Crystal record: Sc4SiGe3 (Cm)

This crystal was modelled from SrGe (Cmcm) by replacing 25% of the Ge by Si in an ordered pattern, then replacing Sr by Sc.

We optimised the atoms and lattice with plane-wave r2SCAN, keeping the symmetry. For comparison we relaxed it with the hybrid HSE06, PBEsol and the machine-learned potential SevenNet-l3i5.

Computing times, on virtual CPUs of a shared AMD EPYC server
Method | k-points | One run
r2SCAN | 8×7×7 | 2.8 min on 1 CPU
PBEsol | 8×7×7 | 84 s on 1 CPU
r2SCAN+D3(BJ)+SOC | 8×7×7 | 3.5 min on 2 CPUs
HSE06 | 7×6×6 | 2 min on 6 CPUs
SevenNet-l3i5 | n/a | under 1 s on 1 CPU
One run is the wall time to compute the 8-atom cell from scratch, at fixed geometry with those k-points, plus any analysis of its bands, orbitals and charges, which differs between methods.

HSE06 tends to make a metal's bands too wide and its moments too large, so a GGA is often nearer to measurement. The density of states is a broadened average over interpolated bands, and can be 20% or more from the value at the Fermi level itself.

data_Sc4SiGe3
_symmetry_space_group_name_H-M 'Cm'
_symmetry_Int_Tables_number 8
_cell_length_a 8.026
_cell_length_b 7.474
_cell_length_c 5.402
_cell_angle_alpha 90
_cell_angle_beta 111.82
_cell_angle_gamma 90
loop_
_atom_site_label
_atom_site_fract_x
_atom_site_fract_y
_atom_site_fract_z
Si1 0.6677 0 0.1703
Ge1 0.1698 0 0.1802
Ge2 0.0816 0.2536 0.8258
Sc1 0.8068 0 0.7211
Sc2 0.3057 0 0.729
Sc3 0.4435 0.2503 0.2739

Property | r2SCAN | HSE06 | PBEsol | SevenNet-l3i5
Formation energy (eV/atom) | −0.902 | −0.899 | −0.906 | −0.822
Volume per atom (Å³) | 18.80 | 18.74 | 18.33 | 19.07
Bulk modulus (GPa) | 100 | n/a | 101 | 95
Density of states at E_F (states/eV per atom) | 0.47 | 0.39 | 0.50 | n/a
Shear modulus (GPa) | 68 | n/a | 67 | 38
Debye temperature from elasticity (K) | 470 | n/a | 465 | 357
Highest phonon at Γ (cm⁻¹) | n/a | n/a | 342 | 299

It has no band gap in r2SCAN, and the states at the Fermi level are mainly Sc d. It has none in HSE06 either.

At 0 K, PBEsol finds no imaginary vibration at the zone centre.